Relaxed structures: YScAl2N4

The Y and Al atoms of YScAl2N4 were arranged in different patterns on the sites that they share. All patterns used one cell of 16 atoms with 6 of these sites, and the atoms and the lattice relaxed.

YScAl2N4 (Pmm2), Pmm2 order with 46% unlike pairs, relaxed in PBEsol (Quantum ESPRESSO):
{"group": "Pmm2", "cell": {"a": 3.059, "b": 4.542, "c": 6.14}, "sites": [["Al", "1a", 0, 0, 0.5005], ["Al", "1d", 0.5, 0.5, 0.2574], ["N", "1b", 0, 0.5, 0.0106], ["N", "1b", 0, 0.5, 0.4795], ["N", "1c", 0.5, 0, 0.2853], ["N", "1c", 0.5, 0, 0.724], ["Sc", "1d", 0.5, 0.5, 0.7317], ["Y", "1a", 0, 0, 0.011]]}

YScAl2N4 (Pmm2), Pmm2 order with 62% unlike pairs, relaxed in PBEsol (Quantum ESPRESSO):
{"group": "Pmm2", "cell": {"a": 3.273, "b": 4.171, "c": 6.719}, "sites": [["Al", "1a", 0, 0, 0.4769], ["Al", "1a", 0, 0, 0.9367], ["N", "1b", 0, 0.5, 0.5179], ["N", "1b", 0, 0.5, 0.9843], ["N", "1c", 0.5, 0, 0.3302], ["N", "1c", 0.5, 0, 0.7936], ["Sc", "1d", 0.5, 0.5, 0.7297], ["Y", "1d", 0.5, 0.5, 0.2307]]}
